Relaxed structures: LiPt

In LiPt, every Pt atom was replaced by Rh, Pd or Ir. Each began in the structure of LiPt, and the atoms and the lattice relaxed within its symmetry.

LiPt (P-6m2), relaxed in PBEsol (GPAW):
{"group": "P-6m2", "cell": {"a": 2.726, "c": 4.233}, "sites": [["Li", "1b", 0, 0, 0.5], ["Pt", "1e", "2/3", "1/3", 0]]}

LiPt (P-6m2), relaxed in r2SCAN (GPAW):
{"group": "P-6m2", "cell": {"a": 2.751, "c": 4.196}, "sites": [["Li", "1b", 0, 0, 0.5], ["Pt", "1e", "2/3", "1/3", 0]]}

LiRh (P-6m2), relaxed in PBE (VASP):
{"group": "P-6m2", "cell": {"a": 2.665, "c": 4.354}, "sites": [["Li", "1b", 0, 0, 0.5], ["Rh", "1e", "2/3", "1/3", 0]]}

LiRh (P-6m2), relaxed in r2SCAN (GPAW):
{"group": "P-6m2", "cell": {"a": 2.658, "c": 4.34}, "sites": [["Li", "1b", 0, 0, 0.5], ["Rh", "1e", "2/3", "1/3", 0]]}

LiPd (P-6m2), relaxed in PBE (VASP):
{"group": "P-6m2", "cell": {"a": 2.797, "c": 4.158}, "sites": [["Li", "1b", 0, 0, 0.5], ["Pd", "1e", "2/3", "1/3", 0]]}

LiPd (P-6m2), relaxed in r2SCAN (GPAW):
{"group": "P-6m2", "cell": {"a": 2.78, "c": 4.14}, "sites": [["Li", "1b", 0, 0, 0.5], ["Pd", "1e", "2/3", "1/3", 0]]}

LiIr (P-6m2), relaxed in r2SCAN (GPAW):
{"group": "P-6m2", "cell": {"a": 2.649, "c": 4.381}, "sites": [["Ir", "1e", "2/3", "1/3", 0], ["Li", "1b", 0, 0, 0.5]]}

LiRh (P-6m2), held on the lattice of LiPt, relaxed in PBE (VASP) (doubtful):
{"group": "P-6m2", "cell": {"a": 2.761, "c": 4.213}, "sites": [["Li", "1b", 0, 0, 0.5], ["Rh", "1e", "2/3", "1/3", 0]]}

LiRh (P-6m2), held on the lattice of LiPt, relaxed in PBEsol (GPAW):
{"group": "P-6m2", "cell": {"a": 2.726, "c": 4.233}, "sites": [["Li", "1b", 0, 0, 0.5], ["Rh", "1e", "2/3", "1/3", 0]]}

LiRh (P-6m2), held on the lattice of LiPt, relaxed in r2SCAN (GPAW):
{"group": "P-6m2", "cell": {"a": 2.751, "c": 4.196}, "sites": [["Li", "1b", 0, 0, 0.5], ["Rh", "1e", "2/3", "1/3", 0]]}
